Relaxed structures: CdY2Se4

Shear strain was applied to CdY2Se4 between [110] and [001]. The strain is the decrease of the right angle between them, in hundredths of a radian. Only the atoms relaxed in the strained cells.

CdY2Se4 (Fd-3m), +0.75% shear strain between [110] and [001], relaxed in r2SCAN (VASP):
{"group": "C2/m", "cell": {"a": 14.322, "b": 8.298, "c": 8.298, "beta": 124.98}, "sites": [["Cd", "4i", 0.125, 0, 0.3761], ["Se", "4i", 0.2435, 0.5, 0.2303], ["Se", "4i", 0.2435, 0.5, 0.7565], ["Se", "8j", 0.0065, 0.2631, 0.7565], ["Y", "2b", 0, 0.5, 0], ["Y", "2d", 0, 0.5, 0.5], ["Y", "4e", 0.25, 0.25, 0]]}

CdY2Se4 (Fd-3m), +0.75% shear strain between [110] and [001], relaxed in PBEsol (VASP):
{"group": "C2/m", "cell": {"a": 14.181, "b": 8.216, "c": 8.216, "beta": 124.98}, "sites": [["Cd", "4i", 0.125, 0, 0.3761], ["Se", "4i", 0.2436, 0.5, 0.7564], ["Se", "4i", 0.2436, 0.5, 0.2308], ["Se", "8j", 0.0064, 0.2628, 0.7564], ["Y", "2b", 0, 0.5, 0], ["Y", "2d", 0, 0.5, 0.5], ["Y", "4e", 0.25, 0.25, 0]]}

CdY2Se4 (Fd-3m), +1.5% shear strain between [110] and [001], relaxed in r2SCAN (VASP):
{"group": "C2/m", "cell": {"a": 14.271, "b": 8.298, "c": 8.298, "beta": 124.69}, "sites": [["Cd", "4i", 0.125, 0, 0.3771], ["Se", "4i", 0.2435, 0.5, 0.2303], ["Se", "4i", 0.2435, 0.5, 0.7564], ["Se", "8j", 0.0065, 0.2631, 0.7565], ["Y", "2b", 0, 0.5, 0], ["Y", "2d", 0, 0.5, 0.5], ["Y", "4e", 0.25, 0.25, 0]]}

CdY2Se4 (Fd-3m), +1.5% shear strain between [110] and [001], relaxed in PBEsol (VASP):
{"group": "C2/m", "cell": {"a": 14.13, "b": 8.216, "c": 8.217, "beta": 124.69}, "sites": [["Cd", "4i", 0.125, 0, 0.3771], ["Se", "4i", 0.2436, 0.5, 0.7564], ["Se", "4i", 0.2436, 0.5, 0.2307], ["Se", "8j", 0.0064, 0.2628, 0.7563], ["Y", "2b", 0, 0.5, 0], ["Y", "2d", 0, 0.5, 0.5], ["Y", "4e", 0.25, 0.25, 0]]}

CdY2Se4 (Fd-3m), +2.25% shear strain between [110] and [001], relaxed in r2SCAN (VASP):
{"group": "C2/m", "cell": {"a": 14.22, "b": 8.298, "c": 8.298, "beta": 124.4}, "sites": [["Cd", "4i", 0.125, 0, 0.3782], ["Se", "4i", 0.2434, 0.5, 0.2302], ["Se", "4i", 0.2435, 0.5, 0.7564], ["Se", "8j", 0.0065, 0.2631, 0.7564], ["Y", "2b", 0, 0.5, 0], ["Y", "2d", 0, 0.5, 0.5], ["Y", "4e", 0.25, 0.25, 0]]}

CdY2Se4 (Fd-3m), +2.25% shear strain between [110] and [001], relaxed in PBEsol (VASP):
{"group": "C2/m", "cell": {"a": 14.08, "b": 8.216, "c": 8.217, "beta": 124.4}, "sites": [["Cd", "4i", 0.125, 0, 0.3782], ["Se", "4i", 0.2436, 0.5, 0.7563], ["Se", "4i", 0.2436, 0.5, 0.2307], ["Se", "8j", 0.0064, 0.2628, 0.7563], ["Y", "2b", 0, 0.5, 0], ["Y", "2d", 0, 0.5, 0.5], ["Y", "4e", 0.25, 0.25, 0]]}
